Relaxed structures: GeSi2O6

Biaxial strain was applied to GeSi2O6 in the (100) plane. Positive strain is tensile. Indices refer to the conventional cell of the ordered crystal (C2). On the hexagonal axes of the simpler crystal in which Si and Ge aren't told apart, (100) is of the type {10-10}. The atoms and the rest of the lattice relaxed, so that the only stress is the imposed one.

GeSi2O6 (C2), +0.5% biaxial strain in the (100) plane, relaxed in PBE (GPAW) (doubtful):
{"group": "C2", "cell": {"a": 8.78, "b": 5.025, "c": 5.614, "beta": 90.73}, "sites": [["Ge", "2b", 0, 0.4706, 0.5], ["O", "4c", 0.0649, 0.6729, 0.2641], ["O", "4c", 0.1448, 0.2603, 0.6145], ["O", "4c", 0.2121, 0.0653, 0.05], ["Si", "4c", 0.2315, 0.7662, 0.1625]]}

GeSi2O6 (C2), +1% biaxial strain in the (100) plane, relaxed in PBE (GPAW) (doubtful):
{"group": "C2", "cell": {"a": 8.758, "b": 5.05, "c": 5.642, "beta": 90.82}, "sites": [["Ge", "2b", 0, 0.473, 0.5], ["O", "4c", 0.0648, 0.674, 0.2648], ["O", "4c", 0.1447, 0.2635, 0.6151], ["O", "4c", 0.2119, 0.0608, 0.0458], ["Si", "4c", 0.2316, 0.7652, 0.1621]]}

GeSi2O6 (C2), +1.5% biaxial strain in the (100) plane, relaxed in PBE (GPAW) (doubtful):
{"group": "C2", "cell": {"a": 8.738, "b": 5.075, "c": 5.67, "beta": 90.9}, "sites": [["Ge", "2b", 0, 0.4755, 0.5], ["O", "4c", 0.0647, 0.6752, 0.2657], ["O", "4c", 0.1445, 0.2666, 0.616], ["O", "4c", 0.2118, 0.0563, 0.0417], ["Si", "4c", 0.2318, 0.7642, 0.1616]]}

GeSi2O6 (C2), +1.5% biaxial strain in the (100) plane, other dimensions held, relaxed in PBE (GPAW) (doubtful):
{"group": "C2", "cell": {"a": 8.803, "b": 5.075, "c": 5.67, "beta": 90.67}, "sites": [["Ge", "2b", 0, 0.475, 0.5], ["O", "4c", 0.0673, 0.6755, 0.2681], ["O", "4c", 0.1426, 0.2664, 0.6185], ["O", "4c", 0.2125, 0.0564, 0.0427], ["Si", "4c", 0.2329, 0.7642, 0.1621]]}
